Orthorhombic Ba2SrMn3O7 from first principles

The starting structure is that of Ba2EuCu3O7 (Pmmm), with Cu replaced by Mn, and Eu replaced by Sr.

VASP relaxed the atoms and the lattice in PBE+U, with PBE PAW potentials (O, Mn_pv, Sr_sv, Ba_sv_GW), a 520 eV cutoff, Gaussian smearing of 0.05 eV, U = 3.9 eV on Mn d and 6×6×2 k-points along the computed cell's own vectors. r2SCAN was run once at that geometry, with no U, from the same starting spins. The spins are collinear and spin–orbit coupling is left out, so no moment has an orbital part. An atom's moment is the part within a sphere round it, so the atoms' moments needn't add up to the cell's. In a test, such moments on V to Ni lay typically 0.2 to 0.4 μB from measured ordered moments. In a test, a search of spin orders like the one below ended with antiparallel spins for three in four known antiferromagnets, and with parallel ones for seven in eight ferromagnets.

Computing times, on virtual CPUs of a shared Intel Xeon server
Method | k-points | Work | Runs | Total CPU time
PBE+U (VASP) | 6×6×2 | 1 cell of 13 atoms, relaxed | 8 | 5.2 h
r2SCAN (VASP) | 6×6×2 | 1 cell of 13 atoms, fixed geometry | 1 | 33 min
A total includes any relaxation, mostly from another method's geometry, and further runs for band edges, spin states, other properties or references, whose cells and meshes can differ.

In a metal, r2SCAN tends to overstate moments. The PBE+U formation energy is against the pure elements, each relaxed by the same method but with no U on Mn. It includes the fitted corrections of Wang et al. (2021) that the Materials Project uses: −0.687 eV for each O and −1.668 eV for each Mn. In a test on known compounds, such values lay typically 0.05 eV per atom from measured enthalpies, and over 0.18 in one case of ten. It doesn't show whether the crystal is stable against other compounds.

The crystal is orthorhombic (Pmmm). Its 13-atom cell in fractional coordinates:
a, b, c = 3.996, 4.034, 12.051 Å; α, β, γ = 90°, 90°, 90°
O 0.5 0 0.3598
O 0.5 0.5 0.1602
O 0 0.5 0.358
O 0 0.5 0.642
O 0.5 0 0.6402
O 0.5 0.5 0.8398
O 0.5 0 0
Mn 0.5 0.5 0.6616
Mn 0.5 0.5 0
Mn 0.5 0.5 0.3384
Sr 0 0 0.5
Ba 0 0 0.8111
Ba 0 0 0.1889

Spin moments in μB, in the same order of atoms:
PBE+U: −0.03 0.02 −0.02 −0.02 −0.03 0.02 −0.04 4.17 4.06 4.17 0.01 0.01 0.01
r2SCAN: 0.03 0.09 0.03 0.03 0.03 0.09 0.02 3.97 3.79 3.97 0.01 0.00 0.00

Net spin moment of the 13-atom cell: PBE+U gives 13.00 μB, r2SCAN gives 12.72 μB
Formation energy: PBE+U gives −2.521 eV/atom
Volume: PBE+U gives 14.94 Å³ per atom

In PBE+U the state given has parallel spins, and no gap or one of under 0.1 eV. Its spins started with sizes of 5 μB on Mn. The crystal was first relaxed from a start with parallel spins, and two other patterns of signs were then tried at that geometry. The first state is the one given. The nearest other had antiparallel spins that cancel, and lay 14 meV per atom of Mn above it. An order that wasn't tried may lie lower. The relaxation kept the symmetry of the atoms and their starting spins. Any distortions of under 0.02 Å were then averaged out.